Cs4Co3ZnF12 (C2)

The starting structure is that of Cs4CdNi3F12 (R-3m), with Ni replaced by Co, and Cd replaced by Zn.

VASP relaxed the atoms and the lattice in PBE+U, with PBE PAW potentials (F, Co, Zn, Cs_sv), a 520 eV cutoff, Gaussian smearing of 0.05 eV, U = 3.32 eV on Co d and 4×4×4 k-points along the computed cell's own vectors. r2SCAN was run once at that geometry, with no U, from the same starting spins. The spins are collinear and spin–orbit coupling is left out, so no moment has an orbital part. An atom's moment is the part within a sphere round it, so the atoms' moments needn't add up to the cell's. In a test, such moments on V to Ni lay typically 0.2 to 0.4 μB from measured ordered moments. In a test, a search of spin orders like the one below ended with antiparallel spins for three in four known antiferromagnets, and with parallel ones for seven in eight ferromagnets.

Computing times, on virtual CPUs of a shared server
Method | k-points | Work | Runs | Total CPU time
PBE+U (VASP) | 4×4×4 | 1 cell of 20 atoms, relaxed | 11 | 30 h
r2SCAN (VASP) | 4×4×4 | 1 cell of 20 atoms, fixed geometry | 1 | 43 h
A total includes any relaxation, mostly from another method's geometry, and further runs for band edges, spin states, other properties or references, whose cells and meshes can differ.

The relaxed crystal lies within 0.1 Å of the higher symmetry R-3m. In a test of crystals so near a higher symmetry, about one in twenty had stopped over 1 meV per atom short of its minimum. The PBE+U formation energy is against the pure elements, each relaxed by the same method but with no U on Co. It includes the fitted corrections of Wang et al. (2021) that the Materials Project uses: −0.462 eV for each F and −1.638 eV for each Co. In a test on known compounds, such values lay typically 0.05 eV per atom from measured enthalpies, and over 0.18 in one case of ten. It doesn't show whether the crystal is stable against other compounds.

The crystal is monoclinic, C2 (No. 5), with a = 10.790 Å, b = 6.229 Å, c = 10.691 Å, β = 109.6°. These and the sites are of the conventional cell, and the computed one has 20 atoms.

Element | Site | Position | Spin moment in PBE+U (μB) | Spin moment in r2SCAN (μB)
F | 4c | 0.0975, 0.4977, 0.8637 | 0.06 | 0.07
F | 4c | 0.1165, 0.2849, 0.1348 | 0.06 | 0.07
F | 4c | 0.2949, 0.4995, 0.3834 | 0.02 | 0.03
F | 4c | 0.0431, 0.7525, 0.3828 | 0.02 | 0.03
F | 4c | 0.0437, 0.2474, 0.3835 | 0.02 | 0.03
F | 4c | 0.1175, 0.7129, 0.1355 | 0.06 | 0.07
Co | 4c | 0.0932, 0.4974, 0.2780 | 2.79 | 2.76
Co | 2a | 0, 0.4993, 0 | 2.77 | 2.74
Zn | 2b | 0, 0.9981, 1/2 | 0.02 | 0.02
Cs | 4c | 0.2131, 0.4976, 0.6407 | 0.00 | 0.00
Cs | 4c | 0.3714, 0.4989, 0.1144 | 0.00 | 0.00

Net spin moment of the 20-atom cell: PBE+U gives 9.00 μB, r2SCAN gives 9.00 μB
Formation energy: PBE+U gives −2.667 eV/atom
Volume: PBE+U gives 16.92 Å³ per atom

In PBE+U the state given has parallel spins, and a gap at the computed k-points. Its spins started with sizes of 4 μB on Co. The crystal was first relaxed from a start with parallel spins, and two other patterns of signs were then tried at that geometry. The first state was taken further. The nearest other had antiparallel spins that don't cancel, with a net moment of 3.04 μB for this cell, and lay 263 meV per atom of Co above it. An order that wasn't tried may lie lower. While the symmetry was kept, the lowest of these states had partly filled d levels and no gap. So it was relaxed again with no symmetry, which lets the d orbitals fill otherwise. That lowered it by 89 meV per atom, and gave the structure and values here. The orders weren't compared again. Any distortions of under 0.02 Å were then averaged out. The crystal started in the space group R-3m and ended in C2. That change may belong to this one state at 0 K, and need not be seen in a sample.